Relaxed structures: Sn3GeO8

One point defect at a time was put into Sn3GeO8: Ge-on-Sn antisite (site 1 of 2); Li interstitial. The perfect cell has 24 atoms. Its lattice was held, and the atoms relaxed.

A neutral Ge-on-Sn antisite (site 1 of 2) in Sn3GeO8 (Immm), 24-atom cell, relaxed in r2SCAN (VASP):
{"group": "Pmmm", "cell": {"a": 6.254, "b": 6.616, "c": 6.634}, "sites": [["Ge", "1c", 0, 0, 0.5], ["Ge", "1d", 0.5, 0, 0.5], ["Ge", "1e", 0, 0.5, 0], ["O", "2m", 0, 0.2057, 0], ["O", "2n", 0, 0.2902, 0.5], ["O", "2o", 0.5, 0.195, 0], ["O", "2p", 0.5, 0.2962, 0.5], ["O", "4w", 0.2509, 0, 0.318], ["O", "4x", 0.2329, 0.5, 0.1879], ["Sn", "1f", 0.5, 0.5, 0], ["Sn", "2i", 0.2471, 0, 0], ["Sn", "2l", 0.2462, 0.5, 0.5]]}

A neutral Ge-on-Sn antisite (site 1 of 2) in Sn3GeO8 (Immm), 24-atom cell, relaxed in PBEsol (VASP):
{"group": "Pmmm", "cell": {"a": 6.27, "b": 6.63, "c": 6.646}, "sites": [["Ge", "1c", 0, 0, 0.5], ["Ge", "1d", 0.5, 0, 0.5], ["Ge", "1e", 0, 0.5, 0], ["O", "2m", 0, 0.2052, 0], ["O", "2n", 0, 0.2907, 0.5], ["O", "2o", 0.5, 0.1947, 0], ["O", "2p", 0.5, 0.2967, 0.5], ["O", "4w", 0.2509, 0, 0.3184], ["O", "4x", 0.2329, 0.5, 0.1875], ["Sn", "1f", 0.5, 0.5, 0], ["Sn", "2i", 0.247, 0, 0], ["Sn", "2l", 0.2463, 0.5, 0.5]]}

A neutral Li interstitial in Sn3GeO8 (Immm), 24-atom cell, relaxed in r2SCAN (VASP):
25
Lattice="-6.2536 0 0 0 -6.6164 0 0 0 6.6345" pbc="T T T"
Li -4.613 -4.961 0
O -1.428 -3.326 0.43
O -4.737 -3.164 0.397
O -6.118 -5.278 1.525
O -3.222 -5.325 1.506
Sn -1.539 -6.519 1.626
Ge -6.234 -3.306 1.67
Sn -3.061 -3.313 1.698
O -0.062 -1.384 1.742
O -3.01 -1.319 1.739
Sn -4.671 -0.204 1.732
O -1.417 -3.493 2.94
O -4.76 -3.289 2.886
O -1.65 -6.428 3.696
O -4.564 -0.015 3.749
Sn -0.005 -6.603 4.944
Sn -4.658 -3.1 4.904
O -0.062 -1.982 4.898
O -3.01 -1.923 4.89
Sn -1.532 -3.401 5.01
Ge -3.086 -0.005 4.959
O -6.102 -4.593 5.128
O -3.207 -4.643 5.113
O -1.643 -6.596 6.205
O -4.583 -0.143 6.239
